Relaxed structures: MnAu2Ga

One point defect at a time was put into MnAu2Ga: Ga-on-Mn antisite; Au vacancy (site 2 of 2). The perfect cell has 32 atoms. Its lattice was held, and the atoms relaxed.

MnAu2Ga (Pmmm), spin-polarized, relaxed in r2SCAN:
{"group": "Pmmm", "cell": {"a": 3.561, "b": 4.267, "c": 4.35}, "sites": [["Au", "1d", 0.5, 0, 0.5], ["Au", "1f", 0.5, 0.5, 0], ["Ga", "1g", 0, 0.5, 0.5], ["Mn", "1a", 0, 0, 0]]}

A neutral Ga-on-Mn antisite in MnAu2Ga (Pmmm), 32-atom cell, spin-polarized, relaxed in r2SCAN:
{"group": "Fmmm", "cell": {"a": 8.7, "b": 14.245, "c": 17.067}, "sites": [["Au", "16k", 0.25, 0.1293, 0.25], ["Au", "16m", 0, 0.1229, 0.3725], ["Au", "16m", 0, 0.1277, 0.1232], ["Au", "16o", 0.2494, 0.1205, 0.5], ["Ga", "4a", 0, 0, 0], ["Ga", "16j", 0.25, 0.25, 0.1215], ["Ga", "16n", 0.2462, 0, 0.3701], ["Mn", "4b", 0, 0, 0.5], ["Mn", "8c", 0, 0.25, 0.25], ["Mn", "8h", 0, 0.2442, 0.5], ["Mn", "8i", 0, 0, 0.2452]]}

A neutral Ga-on-Mn antisite in MnAu2Ga (Pmmm), 32-atom cell, spin-polarized, relaxed in PBEsol:
{"group": "Fmmm", "cell": {"a": 8.526, "b": 14.149, "c": 16.815}, "sites": [["Au", "16k", 0.25, 0.1314, 0.25], ["Au", "16m", 0, 0.1245, 0.3739], ["Au", "16m", 0, 0.1265, 0.1243], ["Au", "16o", 0.2483, 0.119, 0.5], ["Ga", "4a", 0, 0, 0], ["Ga", "16j", 0.25, 0.25, 0.1197], ["Ga", "16n", 0.245, 0, 0.3672], ["Mn", "4b", 0, 0, 0.5], ["Mn", "8c", 0, 0.25, 0.25], ["Mn", "8h", 0, 0.2471, 0.5], ["Mn", "8i", 0, 0, 0.2472]]}

A neutral Au vacancy (site 2 of 2) in MnAu2Ga (Pmmm), 32-atom cell, spin-polarized, relaxed in r2SCAN:
{"group": "Fmmm", "cell": {"a": 8.7, "b": 14.245, "c": 17.067}, "sites": [["Au", "4b", 0, 0, 0.5], ["Au", "8c", 0, 0.25, 0.25], ["Au", "8h", 0, 0.2291, 0], ["Au", "8i", 0, 0, 0.2681], ["Au", "16j", 0.25, 0.25, 0.1247], ["Au", "16n", 0.2355, 0, 0.1231], ["Ga", "16m", 0, 0.1166, 0.1249], ["Ga", "16m", 0, 0.1324, 0.3802], ["Mn", "16k", 0.25, 0.1241, 0.25], ["Mn", "16o", 0.247, 0.1213, 0.5]]}

A neutral Au vacancy (site 2 of 2) in MnAu2Ga (Pmmm), 32-atom cell, spin-polarized, relaxed in PBEsol:
{"group": "Fmmm", "cell": {"a": 8.526, "b": 14.149, "c": 16.815}, "sites": [["Au", "4b", 0, 0, 0.5], ["Au", "8c", 0, 0.25, 0.25], ["Au", "8h", 0, 0.2324, 0], ["Au", "8i", 0, 0, 0.2617], ["Au", "16j", 0.25, 0.25, 0.1248], ["Au", "16n", 0.2402, 0, 0.1229], ["Ga", "16m", 0, 0.1167, 0.1234], ["Ga", "16m", 0, 0.1299, 0.3792], ["Mn", "16k", 0.25, 0.1245, 0.25], ["Mn", "16o", 0.2456, 0.1227, 0.5]]}
